Relaxed structures: Zn5SeTe4

In Zn5SeTe4, one Zn atom in 15 (site 2 of 3) was replaced by Al or Ga. All runs used one cell of 30 atoms, in which the atoms and the lattice relaxed.

Zn5SeTe4 (I-4m2), relaxed in BEEF-vdW (VASP):
{"group": "I-4m2", "cell": {"a": 4.346, "c": 30.634}, "sites": [["Se", "2d", 0, 0.5, 0.75], ["Te", "4f", 0, 0.5, 0.1544], ["Te", "4f", 0, 0.5, 0.5515], ["Zn", "2b", 0, 0, 0.5], ["Zn", "4e", 0, 0, 0.103], ["Zn", "4e", 0, 0, 0.2943]]}

Al substituting for Zn (site 2 of 3) in Zn5SeTe4 (I-4m2), 1 in 15, relaxed in r2SCAN (our DFT code):
30
Lattice="4.2805 4.2932 0 4.2828 -8.5887 0 2.1402 2.1466 -15.0926" pbc="T T T"
Te 8.551 -2.145 -13.554
Te 4.293 2.143 -13.554
Te 4.282 -2.148 -13.548
Zn 6.398 -2.131 -11.968
Al 2.14 2.147 -11.984
Zn 6.445 2.129 -11.968
Te 6.421 -4.299 -10.419
Te 6.422 -0.001 -10.422
Te 6.423 4.297 -10.419
Zn 4.253 -4.304 -8.81
Zn 4.311 0.009 -8.81
Zn 4.28 4.293 -8.791
Se 4.282 -2.148 -7.551
Se 8.559 -2.148 -7.535
Se 4.285 2.145 -7.535
Zn 6.414 -2.148 -6.217
Zn 2.14 2.147 -6.213
Zn 6.43 2.146 -6.217
Te 6.421 -4.294 -4.668
Te 2.142 -0.001 -4.668
Te 6.422 -0.001 -4.668
Zn 4.282 -4.289 -3.132
Zn 4.282 -0.006 -3.132
Zn 4.28 4.293 -3.135
Te 4.282 -6.439 -1.573
Te 4.282 -2.148 -1.563
Te 4.282 2.144 -1.573
Zn 2.14 2.147 -0.052
Zn 2.135 -2.178 -0.037
Zn 6.428 -2.118 -0.037

Al substituting for Zn (site 2 of 3) in Zn5SeTe4 (I-4m2), 1 in 15, relaxed in PBEsol (our DFT code):
30
Lattice="4.2524 4.256 0 4.2566 -8.5161 0 2.1262 2.128 -14.9865" pbc="T T T"
Te 4.255 -2.13 -13.451
Te 8.488 -2.128 -13.464
Te 4.274 2.124 -13.464
Zn 6.359 -2.115 -11.887
Al 2.126 2.128 -11.903
Zn 6.403 2.111 -11.887
Te 6.379 -4.253 -10.338
Te 6.381 -0.002 -10.349
Te 6.382 4.249 -10.338
Zn 4.225 -4.269 -8.754
Zn 4.284 0.009 -8.754
Zn 4.252 4.256 -8.735
Se 4.255 -2.13 -7.495
Se 8.504 -2.131 -7.478
Se 4.257 2.127 -7.478
Zn 6.373 -2.131 -6.173
Zn 2.126 2.128 -6.169
Zn 6.388 2.127 -6.173
Te 6.381 -4.258 -4.631
Te 2.128 -0.002 -4.631
Te 6.381 -0.002 -4.632
Zn 4.255 -4.253 -3.109
Zn 4.254 -0.007 -3.109
Zn 4.252 4.256 -3.112
Te 4.254 -6.385 -1.561
Te 4.255 -2.13 -1.55
Te 4.255 2.125 -1.561
Zn 2.126 2.128 -0.053
Zn 2.122 -2.16 -0.037
Zn 6.387 -2.1 -0.037

Al substituting for Zn (site 2 of 3) in Zn5SeTe4 (I-4m2), 1 in 15, relaxed in BEEF-vdW (VASP):
30
Lattice="4.3614 4.3735 0 4.3616 -8.7473 0 2.1807 2.1867 -15.4068" pbc="T T T"
Te 4.362 -2.187 -13.836
Te 8.731 -2.183 -13.825
Te 4.353 2.183 -13.825
Zn 6.519 -2.174 -12.226
Al 2.181 2.187 -12.236
Zn 6.566 2.173 -12.226
Te 6.539 -4.392 -10.659
Te 6.542 0 -10.65
Te 6.545 4.391 -10.659
Zn 4.331 -4.388 -9.01
Zn 4.392 0.014 -9.01
Zn 4.361 4.373 -8.992
Se 4.362 -2.187 -7.712
Se 8.718 -2.19 -7.692
Se 4.366 2.19 -7.692
Zn 6.535 -2.188 -6.335
Zn 2.181 2.187 -6.328
Zn 6.549 2.188 -6.335
Te 6.538 -4.372 -4.754
Te 2.185 -0.002 -4.754
Te 6.542 0 -4.758
Zn 4.356 -4.367 -3.188
Zn 4.367 -0.007 -3.188
Zn 4.361 4.373 -3.196
Te 4.364 -6.558 -1.602
Te 4.362 -2.187 -1.584
Te 4.359 2.184 -1.602
Zn 2.167 -2.215 -0.037
Zn 6.556 -2.158 -0.037
Zn 2.181 2.187 -0.047

Ga substituting for Zn (site 2 of 3) in Zn5SeTe4 (I-4m2), 1 in 15, relaxed in r2SCAN (our DFT code):
30
Lattice="4.2867 4.2809 0 4.2881 -8.5632 0 2.1434 2.1405 -15.108" pbc="T T T"
Te 4.287 -2.141 -13.555
Te 8.482 -2.143 -13.621
Te 4.379 2.141 -13.621
Zn 6.41 -2.126 -11.985
Ga 2.143 2.14 -12.005
Zn 6.451 2.125 -11.985
Te 6.432 -4.209 -10.365
Te 6.431 -0.001 -10.426
Te 6.429 4.208 -10.365
Zn 4.27 -4.269 -8.848
Zn 4.305 -0.013 -8.848
Zn 4.287 4.281 -8.825
Se 4.287 -2.141 -7.519
Se 8.58 -2.13 -7.533
Se 4.281 2.129 -7.533
Zn 6.435 -2.145 -6.208
Zn 2.143 2.14 -6.213
Zn 6.426 2.144 -6.208
Te 6.435 -4.287 -4.671
Te 2.139 0.005 -4.671
Te 6.431 -0.001 -4.67
Zn 4.292 -4.288 -3.134
Zn 4.283 0.006 -3.134
Zn 4.287 4.281 -3.133
Te 4.274 -6.429 -1.577
Te 4.287 -2.141 -1.595
Te 4.301 2.147 -1.577
Zn 2.143 2.14 -0.062
Zn 2.162 -2.162 -0.034
Zn 6.413 -2.12 -0.034

Ga substituting for Zn (site 2 of 3) in Zn5SeTe4 (I-4m2), 1 in 15, relaxed in PBEsol (our DFT code):
30
Lattice="4.2533 4.25 0 4.2551 -8.5019 0 2.1266 2.125 -14.9968" pbc="T T T"
Te 4.254 -2.126 -13.456
Te 8.425 -2.127 -13.518
Te 4.337 2.125 -13.518
Zn 6.362 -2.111 -11.898
Ga 2.127 2.125 -11.913
Zn 6.399 2.109 -11.898
Te 6.381 -0.001 -10.352
Te 6.382 -4.183 -10.296
Te 6.379 4.181 -10.296
Zn 4.235 -4.241 -8.783
Zn 4.274 -0.011 -8.783
Zn 4.253 4.25 -8.759
Se 4.254 -2.126 -7.468
Se 8.513 -2.116 -7.479
Se 4.249 2.114 -7.479
Zn 6.385 -2.13 -6.164
Zn 2.127 2.125 -6.167
Zn 6.377 2.128 -6.164
Te 6.386 -4.256 -4.635
Te 2.123 0.004 -4.635
Te 6.381 -0.001 -4.634
Zn 4.259 -4.257 -3.11
Zn 4.25 0.005 -3.11
Zn 4.253 4.25 -3.108
Te 4.242 -6.381 -1.564
Te 4.254 -2.126 -1.58
Te 4.266 2.13 -1.564
Zn 2.127 2.125 -0.06
Zn 2.143 -2.149 -0.033
Zn 6.366 -2.102 -0.033

Ga substituting for Zn (site 2 of 3) in Zn5SeTe4 (I-4m2), 1 in 15, relaxed in BEEF-vdW (VASP):
30
Lattice="4.3686 4.3654 0 4.3681 -8.7303 0 2.1843 2.1827 -15.4126" pbc="T T T"
Te 8.652 -2.183 -13.893
Te 4.453 2.183 -13.893
Te 4.368 -2.182 -13.837
Zn 6.528 -2.166 -12.234
Ga 2.184 2.183 -12.242
Zn 6.577 2.166 -12.234
Te 6.555 -4.291 -10.583
Te 6.553 0 -10.642
Te 6.55 4.292 -10.583
Zn 4.352 -4.353 -9.035
Zn 4.385 -0.012 -9.035
Zn 4.369 4.365 -9.005
Se 4.368 -2.182 -7.672
Se 8.742 -2.17 -7.685
Se 4.363 2.171 -7.685
Zn 6.556 -2.184 -6.324
Zn 2.184 2.183 -6.328
Zn 6.549 2.185 -6.324
Te 6.554 -4.368 -4.76
Te 2.183 0.004 -4.76
Te 6.553 0 -4.759
Zn 4.368 -4.368 -3.191
Zn 4.369 0.003 -3.191
Zn 4.369 4.365 -3.196
Te 4.358 -6.554 -1.61
Te 4.368 -2.182 -1.621
Te 4.379 2.189 -1.61
Zn 2.184 2.183 -0.061
Zn 2.194 -2.201 -0.038
Zn 6.543 -2.164 -0.038

Ga substituting for Zn (site 2 of 3) in Zn5SeTe4 (I-4m2), 1 in 15, relaxed in HSE06 (our DFT code):
30
Lattice="4.31 4.3012 0 4.3112 -8.6036 0 2.155 2.1506 -15.1929" pbc="T T T"
Te 8.521 -2.153 -13.694
Te 4.411 2.152 -13.694
Te 4.311 -2.151 -13.635
Ga 2.155 2.151 -12.088
Zn 6.438 -2.139 -12.05
Zn 6.493 2.137 -12.05
Te 6.466 -0.001 -10.485
Te 6.466 -4.24 -10.43
Te 6.465 4.238 -10.43
Zn 4.295 -4.292 -8.901
Zn 4.327 -0.011 -8.901
Zn 4.31 4.301 -8.879
Se 4.311 -2.151 -7.564
Se 8.625 -2.141 -7.575
Se 4.306 2.14 -7.575
Zn 6.468 -2.156 -6.241
Zn 2.155 2.151 -6.246
Zn 6.463 2.154 -6.241
Te 6.47 -4.308 -4.694
Te 2.151 0.005 -4.694
Te 6.466 -0.001 -4.693
Zn 4.315 -4.31 -3.149
Zn 4.307 0.007 -3.149
Zn 4.31 4.301 -3.148
Te 4.296 -6.46 -1.582
Te 4.311 -2.151 -1.605
Te 4.325 2.158 -1.582
Zn 2.155 2.151 -0.062
Zn 2.176 -2.169 -0.033
Zn 6.445 -2.133 -0.033
